Relaxed structures: HfTaSe3Te

In HfTaSe3Te, one Te atom in 4 was replaced by As, Sb or I. All runs used one cell of 24 atoms, in which the atoms and the lattice relaxed.

HfTaSe3Te (P3m1), relaxed in r2SCAN+D3(BJ):
{"group": "P3m1", "cell": {"a": 3.668, "c": 12.779}, "sites": [["Hf", "1b", "1/3", "2/3", 0.0061], ["Se", "1a", 0, 0, 0.1307], ["Se", "1c", "2/3", "1/3", 0.3668], ["Se", "1c", "2/3", "1/3", 0.8811], ["Ta", "1b", "1/3", "2/3", 0.4857], ["Te", "1a", 0, 0, 0.6295]]}

HfTaSe3Te (P3m1), relaxed in r2SCAN+rVV10+SOC:
{"group": "P3m1", "cell": {"a": 3.672, "c": 12.788}, "sites": [["Hf", "1b", "1/3", "2/3", 0.0061], ["Se", "1a", 0, 0, 0.1306], ["Se", "1c", "2/3", "1/3", 0.3669], ["Se", "1c", "2/3", "1/3", 0.8812], ["Ta", "1b", "1/3", "2/3", 0.4858], ["Te", "1a", 0, 0, 0.6294]]}

As substituting for Te in HfTaSe3Te (P3m1), 1 in 4, relaxed in r2SCAN+D3(BJ):
{"group": "P3m1", "cell": {"a": 7.32, "c": 12.684}, "sites": [["As", "1a", 0, 0, 0.3833], ["Hf", "1c", "2/3", "1/3", 0.9968], ["Hf", "3d", 0.1666, 0.3333, 0.9952], ["Se", "1a", 0, 0, 0.8693], ["Se", "1b", "1/3", "2/3", 0.121], ["Se", "1b", "1/3", "2/3", 0.625], ["Se", "3d", 0.3318, 0.1659, 0.122], ["Se", "3d", 0.3364, 0.1682, 0.6335], ["Se", "3d", 0.5003, 0.0006, 0.87], ["Ta", "1c", "2/3", "1/3", 0.5097], ["Ta", "3d", 0.158, 0.316, 0.5104], ["Te", "3d", 0.0014, 0.5007, 0.3672]]}

As substituting for Te in HfTaSe3Te (P3m1), 1 in 4, relaxed in rVV10:
{"group": "P3m1", "cell": {"a": 7.414, "c": 12.725}, "sites": [["As", "1a", 0, 0, 0.38], ["Hf", "1c", "2/3", "1/3", 0.9971], ["Hf", "3d", 0.1667, 0.3333, 0.9951], ["Se", "1a", 0, 0, 0.8671], ["Se", "1b", "1/3", "2/3", 0.1228], ["Se", "1b", "1/3", "2/3", 0.6267], ["Se", "3d", 0.3315, 0.1658, 0.1241], ["Se", "3d", 0.3365, 0.1682, 0.6359], ["Se", "3d", 0.5004, 0.0008, 0.868], ["Ta", "1c", "2/3", "1/3", 0.5097], ["Ta", "3d", 0.1573, 0.3146, 0.5106], ["Te", "3d", 0.0016, 0.5008, 0.3651]]}

As substituting for Te in HfTaSe3Te (P3m1), 1 in 4, relaxed in r2SCAN+rVV10+SOC:
{"group": "P3m1", "cell": {"a": 7.324, "c": 12.707}, "sites": [["As", "1a", 0, 0, 0.3833], ["Hf", "1c", "2/3", "1/3", 0.9967], ["Hf", "3d", 0.1666, 0.3333, 0.9952], ["Se", "1a", 0, 0, 0.8694], ["Se", "1b", "1/3", "2/3", 0.1208], ["Se", "1b", "1/3", "2/3", 0.6247], ["Se", "3d", 0.3319, 0.1659, 0.1218], ["Se", "3d", 0.3363, 0.1681, 0.6335], ["Se", "3d", 0.5003, 0.0006, 0.8701], ["Ta", "1c", "2/3", "1/3", 0.5097], ["Ta", "3d", 0.1578, 0.3156, 0.5105], ["Te", "3d", 0.0014, 0.5007, 0.3674]]}

Sb substituting for Te in HfTaSe3Te (P3m1), 1 in 4, relaxed in r2SCAN+D3(BJ):
{"group": "P3m1", "cell": {"a": 7.331, "c": 12.763}, "sites": [["Hf", "1c", "2/3", "1/3", 0.9949], ["Hf", "3d", 0.1667, 0.3334, 0.9942], ["Sb", "1a", 0, 0, 0.3649], ["Se", "1a", 0, 0, 0.8694], ["Se", "1b", "1/3", "2/3", 0.1195], ["Se", "1b", "1/3", "2/3", 0.6309], ["Se", "3d", 0.3327, 0.1663, 0.1196], ["Se", "3d", 0.3339, 0.1669, 0.6338], ["Se", "3d", 0.5001, 0.0002, 0.8695], ["Ta", "1c", "2/3", "1/3", 0.5138], ["Ta", "3d", 0.1641, 0.3282, 0.5146], ["Te", "3d", 0.5002, 0.0005, 0.3705]]}

Sb substituting for Te in HfTaSe3Te (P3m1), 1 in 4, relaxed in rVV10:
{"group": "P3m1", "cell": {"a": 7.424, "c": 12.8}, "sites": [["Hf", "1c", "2/3", "1/3", 0.995], ["Hf", "3d", 0.1667, 0.3334, 0.9942], ["Sb", "1a", 0, 0, 0.362], ["Se", "1a", 0, 0, 0.8673], ["Se", "1b", "1/3", "2/3", 0.1215], ["Se", "1b", "1/3", "2/3", 0.633], ["Se", "3d", 0.3326, 0.1663, 0.1216], ["Se", "3d", 0.334, 0.167, 0.6362], ["Se", "3d", 0.5001, 0.0002, 0.8674], ["Ta", "1c", "2/3", "1/3", 0.5138], ["Ta", "3d", 0.1638, 0.3275, 0.5147], ["Te", "3d", 0.5001, 0.0003, 0.3683]]}

Sb substituting for Te in HfTaSe3Te (P3m1), 1 in 4, relaxed in r2SCAN+rVV10+SOC:
{"group": "P3m1", "cell": {"a": 7.333, "c": 12.782}, "sites": [["Hf", "1c", "2/3", "1/3", 0.9948], ["Hf", "3d", 0.1667, 0.3333, 0.9942], ["Sb", "1a", 0, 0, 0.3649], ["Se", "1a", 0, 0, 0.8695], ["Se", "1b", "1/3", "2/3", 0.1194], ["Se", "1b", "1/3", "2/3", 0.6307], ["Se", "3d", 0.3328, 0.1664, 0.1194], ["Se", "3d", 0.3339, 0.1669, 0.6338], ["Se", "3d", 0.5001, 0.0001, 0.8696], ["Ta", "1c", "2/3", "1/3", 0.5138], ["Ta", "3d", 0.164, 0.3279, 0.5146], ["Te", "3d", 0.5002, 0.0004, 0.3707]]}

I substituting for Te in HfTaSe3Te (P3m1), 1 in 4, relaxed in r2SCAN+D3(BJ):
{"group": "P3m1", "cell": {"a": 7.387, "c": 12.855}, "sites": [["Hf", "1c", "2/3", "1/3", 0.9963], ["Hf", "3d", 0.1667, 0.3333, 0.9937], ["I", "1a", 0, 0, 0.3924], ["Se", "1a", 0, 0, 0.8705], ["Se", "1b", "1/3", "2/3", 0.1177], ["Se", "1b", "1/3", "2/3", 0.6602], ["Se", "3d", 0.3294, 0.1647, 0.6198], ["Se", "3d", 0.3316, 0.1658, 0.1177], ["Se", "3d", 0.501, 0.0019, 0.8719], ["Ta", "1c", "2/3", "1/3", 0.5189], ["Ta", "3d", 0.1987, 0.3974, 0.5136], ["Te", "3d", 0.5023, 0.0047, 0.3646]]}

I substituting for Te in HfTaSe3Te (P3m1), 1 in 4, relaxed in rVV10:
{"group": "P3m1", "cell": {"a": 7.477, "c": 12.887}, "sites": [["Hf", "1c", "2/3", "1/3", 0.9969], ["Hf", "3d", 0.1667, 0.3333, 0.9935], ["I", "1a", 0, 0, 0.3898], ["Se", "1a", 0, 0, 0.8681], ["Se", "1b", "1/3", "2/3", 0.1198], ["Se", "1b", "1/3", "2/3", 0.6628], ["Se", "3d", 0.3287, 0.1643, 0.6222], ["Se", "3d", 0.3312, 0.1656, 0.1199], ["Se", "3d", 0.5012, 0.0025, 0.8699], ["Ta", "1c", "2/3", "1/3", 0.5192], ["Ta", "3d", 0.1988, 0.3976, 0.5136], ["Te", "3d", 0.5024, 0.0047, 0.362]]}

I substituting for Te in HfTaSe3Te (P3m1), 1 in 4, relaxed in r2SCAN+rVV10+SOC:
{"group": "P3m1", "cell": {"a": 7.388, "c": 12.874}, "sites": [["Hf", "1c", "2/3", "1/3", 0.9964], ["Hf", "3d", 0.1667, 0.3334, 0.9937], ["I", "1a", 0, 0, 0.3925], ["Se", "1a", 0, 0, 0.8705], ["Se", "1b", "1/3", "2/3", 0.1176], ["Se", "1b", "1/3", "2/3", 0.6603], ["Se", "3d", 0.3294, 0.1647, 0.6196], ["Se", "3d", 0.3315, 0.1658, 0.1177], ["Se", "3d", 0.501, 0.002, 0.872], ["Ta", "1c", "2/3", "1/3", 0.5186], ["Ta", "3d", 0.1987, 0.3975, 0.5138], ["Te", "3d", 0.5022, 0.0045, 0.3646]]}
